Relaxed structures: LiCuAg6O4

In LiCuAg6O4, one O atom in 8 was replaced by N, Cl or As. All runs used one cell of 24 atoms, in which the atoms and the lattice relaxed.

N substituting for O in LiCuAg6O4 (C2), 1 in 8, spin-polarized, relaxed in PBE (VASP):
24
Lattice="-3.1354 4.9017 -2.9227 -3.1823 -4.9307 -2.9209 -6.2059 -0.0303 5.7249" pbc="T T T"
O -4.347 -0.963 -2.892
Ag -6.283 -0.023 -2.904
O -8.234 0.891 -2.884
Ag -3.128 4.858 -2.913
Li -9.406 -0.007 -1.588
Ag -4.774 -2.534 -1.48
Ag -1.641 -2.463 -1.453
Li -3.177 -0.07 -1.542
Ag -4.612 2.425 -1.437
O -10.605 0.846 -0.162
O -8.26 -0.907 -0.102
Ag -6.277 -0.036 -0.05
N -1.825 -0.993 0.003
O -4.28 0.811 0.01
Cu -3.08 -0.344 1.244
Ag -10.942 -2.492 1.331
Cu -9.38 0.324 1.302
Ag -4.737 -2.454 1.444
Ag -7.889 -2.41 1.399
Ag -4.672 2.396 1.444
Ag -7.751 2.458 1.364
O -4.261 -0.814 2.83
Ag -6.243 -0.004 2.84
O -8.218 0.827 2.83

Cl substituting for O in LiCuAg6O4 (C2), 1 in 8, relaxed in PBE (VASP):
24
Lattice="-3.2247 5.3354 -3.0533 -3.0973 -5.1394 -2.8618 -6.1437 -0.0333 5.7248" pbc="T T T"
Ag -4.629 2.126 -4.276
Ag -6.305 0.055 -3.003
O -8.21 1.101 -3.037
O -4.342 -0.921 -2.805
Li -9.313 0.191 -1.659
Li -3.311 0.262 -1.625
Ag -5.288 2.406 -1.542
Ag -1.678 2.668 -1.485
Ag -4.45 -2.627 -1.429
O -10.209 1.51 -0.599
O -8.289 -0.733 -0.174
Ag -11.767 0.004 -0.183
Cl -1.669 -0.896 -0.111
O -7.557 4.346 -0.077
Ag -6.292 0.059 -0.046
O -4.316 0.918 -0.006
Ag -7.751 -2.39 1.175
Ag -4.762 2.772 1.216
Ag -7.8 2.652 1.29
Ag -4.834 -2.477 1.445
Cu -9.39 -0.317 1.408
Cu -3.279 0.628 1.585
O -8.165 1.08 2.781
Ag -6.202 0.125 2.862

As substituting for O in LiCuAg6O4 (C2), 1 in 8, relaxed in PBE (VASP):
24
Lattice="-3.351 4.8101 -3.3895 -3.4082 -4.7815 -3.263 -5.8501 -0.1072 5.6889" pbc="T T T"
O -4.815 -0.918 -3.621
Ag -6.726 0.125 -3.602
Li -3.726 0.093 -2.415
Ag -4.938 -2.607 -2.069
Ag -4.681 2.767 -1.998
Li -9.347 -0.065 -1.907
Ag -1.749 -2.273 -1.493
O -4.592 0.949 -0.867
Ag -12.284 -0.044 -0.828
O -8.14 -1.253 -0.662
Ag -6.36 -0.124 -0.679
O -10.292 0.84 -0.504
As -2.207 -0.168 -0.114
O -5.332 -3.696 0.052
O -7.508 4.117 0.185
Ag -4.188 -1.9 0.584
Cu -9.397 -0.66 0.673
Ag -4.628 2.074 0.987
Ag -7.762 2.19 0.99
Ag -7.399 -2.552 1.12
Cu -3.115 -0.106 2.083
O -8.023 0.451 2.165
Ag -6.031 -0.226 2.625
Ag -7.618 1.976 3.902
